Relaxed structures: Cs2NiTeO6

Hydrostatic pressure was applied to Cs2NiTeO6. The atoms and the lattice relaxed at each pressure.

Cs2NiTeO6 (P-3m1), relaxed in HSE06 (VASP):
{"group": "P-3m1", "cell": {"a": 6.514, "c": 5.062}, "sites": [["Cs", "2d", "1/3", "2/3", 0.1934], ["Ni", "1a", 0, 0, 0], ["O", "6i", 0.1268, 0.2536, 0.7549], ["Te", "1b", 0, 0, 0.5]]}

Cs2NiTeO6 (P-3m1), relaxed in SG4 (VASP):
{"group": "P-3m1", "cell": {"a": 6.446, "c": 5.106}, "sites": [["Cs", "2d", "1/3", "2/3", 0.1883], ["Ni", "1a", 0, 0, 0], ["O", "6i", 0.1297, 0.2594, 0.7571], ["Te", "1b", 0, 0, 0.5]]}

Cs2NiTeO6 (P-3m1), at 4 GPa, relaxed in HSE06 (VASP):
{"group": "P-3m1", "cell": {"a": 6.212, "c": 5.007}, "sites": [["Cs", "2d", "1/3", "2/3", 0.2074], ["Ni", "1a", 0, 0, 0], ["O", "6i", 0.133, 0.2659, 0.7551], ["Te", "1b", 0, 0, 0.5]]}

Cs2NiTeO6 (P-3m1), at 4 GPa, relaxed in PBEsol (VASP):
{"group": "P-3m1", "cell": {"a": 6.112, "c": 5.047}, "sites": [["Cs", "2d", "1/3", "2/3", 0.2029], ["Ni", "1a", 0, 0, 0], ["O", "6i", 0.1368, 0.2736, 0.7577], ["Te", "1b", 0, 0, 0.5]]}

Cs2NiTeO6 (P-3m1), at 4 GPa, relaxed in r2SCAN (VASP):
{"group": "P-3m1", "cell": {"a": 6.18, "c": 5.027}, "sites": [["Cs", "2d", "1/3", "2/3", 0.2095], ["Ni", "1a", 0, 0, 0], ["O", "6i", 0.1349, 0.2698, 0.7548], ["Te", "1b", 0, 0, 0.5]]}

Cs2NiTeO6 (P-3m1), at 4 GPa, relaxed in SG4 (VASP):
{"group": "P-3m1", "cell": {"a": 6.138, "c": 5.044}, "sites": [["Cs", "2d", "1/3", "2/3", 0.2045], ["Ni", "1a", 0, 0, 0], ["O", "6i", 0.1363, 0.2725, 0.7571], ["Te", "1b", 0, 0, 0.5]]}

Cs2NiTeO6 (P-3m1), at 8 GPa, relaxed in HSE06 (VASP):
{"group": "P-3m1", "cell": {"a": 6.029, "c": 4.963}, "sites": [["Cs", "2d", "1/3", "2/3", 0.2146], ["Ni", "1a", 0, 0, 0], ["O", "6i", 0.137, 0.274, 0.7553], ["Te", "1b", 0, 0, 0.5]]}

Cs2NiTeO6 (P-3m1), at 8 GPa, relaxed in PBEsol (VASP):
{"group": "P-3m1", "cell": {"a": 5.943, "c": 4.996}, "sites": [["Cs", "2d", "1/3", "2/3", 0.2118], ["Ni", "1a", 0, 0, 0], ["O", "6i", 0.1408, 0.2817, 0.7578], ["Te", "1b", 0, 0, 0.5]]}

Cs2NiTeO6 (P-3m1), at 8 GPa, relaxed in r2SCAN (VASP):
{"group": "P-3m1", "cell": {"a": 6.011, "c": 4.981}, "sites": [["Cs", "2d", "1/3", "2/3", 0.2159], ["Ni", "1a", 0, 0, 0], ["O", "6i", 0.1387, 0.2774, 0.755], ["Te", "1b", 0, 0, 0.5]]}

Cs2NiTeO6 (P-3m1), at 8 GPa, relaxed in SG4 (VASP):
{"group": "P-3m1", "cell": {"a": 5.957, "c": 4.994}, "sites": [["Cs", "2d", "1/3", "2/3", 0.213], ["Ni", "1a", 0, 0, 0], ["O", "6i", 0.1405, 0.281, 0.7573], ["Te", "1b", 0, 0, 0.5]]}

Cs2NiTeO6 (P-3m1), at 12 GPa, relaxed in HSE06 (VASP):
{"group": "P-3m1", "cell": {"a": 5.897, "c": 4.925}, "sites": [["Cs", "2d", "1/3", "2/3", 0.2194], ["Ni", "1a", 0, 0, 0], ["O", "6i", 0.1401, 0.2802, 0.7556], ["Te", "1b", 0, 0, 0.5]]}

Cs2NiTeO6 (P-3m1), at 12 GPa, relaxed in PBEsol (VASP):
{"group": "P-3m1", "cell": {"a": 5.821, "c": 4.953}, "sites": [["Cs", "2d", "1/3", "2/3", 0.218], ["Ni", "1a", 0, 0, 0], ["O", "6i", 0.1439, 0.2879, 0.758], ["Te", "1b", 0, 0, 0.5]]}

Cs2NiTeO6 (P-3m1), at 12 GPa, relaxed in r2SCAN (VASP):
{"group": "P-3m1", "cell": {"a": 5.889, "c": 4.942}, "sites": [["Cs", "2d", "1/3", "2/3", 0.2204], ["Ni", "1a", 0, 0, 0], ["O", "6i", 0.1416, 0.2833, 0.7552], ["Te", "1b", 0, 0, 0.5]]}

Cs2NiTeO6 (P-3m1), at 12 GPa, relaxed in SG4 (VASP):
{"group": "P-3m1", "cell": {"a": 5.829, "c": 4.95}, "sites": [["Cs", "2d", "1/3", "2/3", 0.2191], ["Ni", "1a", 0, 0, 0], ["O", "6i", 0.1437, 0.2874, 0.7575], ["Te", "1b", 0, 0, 0.5]]}

Cs2NiTeO6 (P-3m1), at 16 GPa, relaxed in HSE06 (VASP):
{"group": "P-3m1", "cell": {"a": 5.794, "c": 4.891}, "sites": [["Cs", "2d", "1/3", "2/3", 0.2231], ["Ni", "1a", 0, 0, 0], ["O", "6i", 0.1426, 0.2852, 0.7558], ["Te", "1b", 0, 0, 0.5]]}

Cs2NiTeO6 (P-3m1), at 16 GPa, relaxed in PBEsol (VASP):
{"group": "P-3m1", "cell": {"a": 5.724, "c": 4.913}, "sites": [["Cs", "2d", "1/3", "2/3", 0.2233], ["Ni", "1a", 0, 0, 0], ["O", "6i", 0.1465, 0.2929, 0.7583], ["Te", "1b", 0, 0, 0.5]]}

Cs2NiTeO6 (P-3m1), at 16 GPa, relaxed in r2SCAN (VASP):
{"group": "P-3m1", "cell": {"a": 5.792, "c": 4.906}, "sites": [["Cs", "2d", "1/3", "2/3", 0.224], ["Ni", "1a", 0, 0, 0], ["O", "6i", 0.144, 0.2881, 0.7555], ["Te", "1b", 0, 0, 0.5]]}

Cs2NiTeO6 (P-3m1), at 16 GPa, relaxed in SG4 (VASP):
{"group": "P-3m1", "cell": {"a": 5.73, "c": 4.91}, "sites": [["Cs", "2d", "1/3", "2/3", 0.2242], ["Ni", "1a", 0, 0, 0], ["O", "6i", 0.1463, 0.2927, 0.7578], ["Te", "1b", 0, 0, 0.5]]}
